Relaxed structures: TaNbPd6

Hydrostatic pressure was applied to TaNbPd6. The atoms and the lattice relaxed at each pressure.

TaNbPd6 (P21/m), relaxed in r2SCAN (VASP):
{"group": "P2_1/m", "cell": {"a": 4.867, "b": 4.571, "c": 11.009, "beta": 90.0}, "sites": [["Nb", "2e", 0.1564, 0.75, 0.6248], ["Pd", "2e", 0.1581, 0.75, 0.8756], ["Pd", "2e", 0.1595, 0.75, 0.3744], ["Pd", "2e", 0.3357, 0.25, 0.4999], ["Pd", "2e", 0.3359, 0.25, 0.7506], ["Pd", "2e", 0.3359, 0.25, 0.2496], ["Pd", "2e", 0.3361, 0.25, 0.9999], ["Ta", "2e", 0.156, 0.75, 0.1252]]}

TaNbPd6 (P21/m), relaxed in PBEsol (VASP):
{"group": "P2_1/m", "cell": {"a": 4.832, "b": 4.531, "c": 10.932, "beta": 90.0}, "sites": [["Nb", "2e", 0.1573, 0.75, 0.8753], ["Pd", "2e", 0.1595, 0.75, 0.6245], ["Pd", "2e", 0.1607, 0.75, 0.1255], ["Pd", "2e", 0.3357, 0.25, 0.0001], ["Pd", "2e", 0.3357, 0.25, 0.7495], ["Pd", "2e", 0.336, 0.25, 0.2502], ["Pd", "2e", 0.336, 0.25, 0.5001], ["Ta", "2e", 0.1571, 0.75, 0.3747]]}

TaNbPd6 (P21/m), at 2 GPa, relaxed in r2SCAN (VASP):
{"group": "P2_1/m", "cell": {"a": 4.852, "b": 4.558, "c": 10.978, "beta": 90.0}, "sites": [["Nb", "2e", 0.1567, 0.75, 0.6248], ["Pd", "2e", 0.1584, 0.75, 0.8756], ["Pd", "2e", 0.1598, 0.75, 0.3744], ["Pd", "2e", 0.3358, 0.25, 0.4999], ["Pd", "2e", 0.336, 0.25, 0.7505], ["Pd", "2e", 0.336, 0.25, 0.2496], ["Pd", "2e", 0.3362, 0.25, 0.9999], ["Ta", "2e", 0.1563, 0.75, 0.1252]]}

TaNbPd6 (P21/m), at 2 GPa, relaxed in PBEsol (VASP):
{"group": "P2_1/m", "cell": {"a": 4.819, "b": 4.518, "c": 10.901, "beta": 90.0}, "sites": [["Nb", "2e", 0.1574, 0.75, 0.8753], ["Pd", "2e", 0.1598, 0.75, 0.6246], ["Pd", "2e", 0.161, 0.75, 0.1254], ["Pd", "2e", 0.3358, 0.25, 0.0001], ["Pd", "2e", 0.3358, 0.25, 0.7496], ["Pd", "2e", 0.3361, 0.25, 0.5001], ["Pd", "2e", 0.3361, 0.25, 0.2502], ["Ta", "2e", 0.1572, 0.75, 0.3747]]}

TaNbPd6 (P21/m), at 4 GPa, relaxed in r2SCAN (VASP):
{"group": "P2_1/m", "cell": {"a": 4.838, "b": 4.544, "c": 10.948, "beta": 90.0}, "sites": [["Nb", "2e", 0.157, 0.75, 0.6248], ["Pd", "2e", 0.1588, 0.75, 0.8756], ["Pd", "2e", 0.1601, 0.75, 0.3744], ["Pd", "2e", 0.3359, 0.25, 0.4999], ["Pd", "2e", 0.3361, 0.25, 0.7505], ["Pd", "2e", 0.3361, 0.25, 0.2497], ["Pd", "2e", 0.3363, 0.25, 0.9999], ["Ta", "2e", 0.1566, 0.75, 0.1252]]}

TaNbPd6 (P21/m), at 4 GPa, relaxed in PBEsol (VASP):
{"group": "P2_1/m", "cell": {"a": 4.806, "b": 4.506, "c": 10.871, "beta": 90.0}, "sites": [["Nb", "2e", 0.1575, 0.75, 0.8753], ["Pd", "2e", 0.1601, 0.75, 0.6246], ["Pd", "2e", 0.1611, 0.75, 0.1254], ["Pd", "2e", 0.3359, 0.25, 0.0001], ["Pd", "2e", 0.3359, 0.25, 0.7496], ["Pd", "2e", 0.3362, 0.25, 0.5001], ["Pd", "2e", 0.3362, 0.25, 0.2501], ["Ta", "2e", 0.1573, 0.75, 0.3747]]}

TaNbPd6 (P21/m), at 8 GPa, relaxed in r2SCAN (VASP):
{"group": "P2_1/m", "cell": {"a": 4.813, "b": 4.52, "c": 10.889, "beta": 90.0}, "sites": [["Nb", "2e", 0.1571, 0.75, 0.6248], ["Pd", "2e", 0.1593, 0.75, 0.8755], ["Pd", "2e", 0.1605, 0.75, 0.3745], ["Pd", "2e", 0.3361, 0.25, 0.4999], ["Pd", "2e", 0.3363, 0.25, 0.7504], ["Pd", "2e", 0.3363, 0.25, 0.2498], ["Pd", "2e", 0.3365, 0.25, 0.9999], ["Ta", "2e", 0.1568, 0.75, 0.1252]]}

TaNbPd6 (P21/m), at 8 GPa, relaxed in PBEsol (VASP):
{"group": "P2_1/m", "cell": {"a": 4.781, "b": 4.482, "c": 10.817, "beta": 90.0}, "sites": [["Nb", "2e", 0.1577, 0.75, 0.8753], ["Pd", "2e", 0.1607, 0.75, 0.6247], ["Pd", "2e", 0.1616, 0.75, 0.1253], ["Pd", "2e", 0.336, 0.25, 0.7496], ["Pd", "2e", 0.336, 0.25, 0.0002], ["Pd", "2e", 0.3363, 0.25, 0.5001], ["Pd", "2e", 0.3363, 0.25, 0.2501], ["Ta", "2e", 0.1576, 0.75, 0.3747]]}
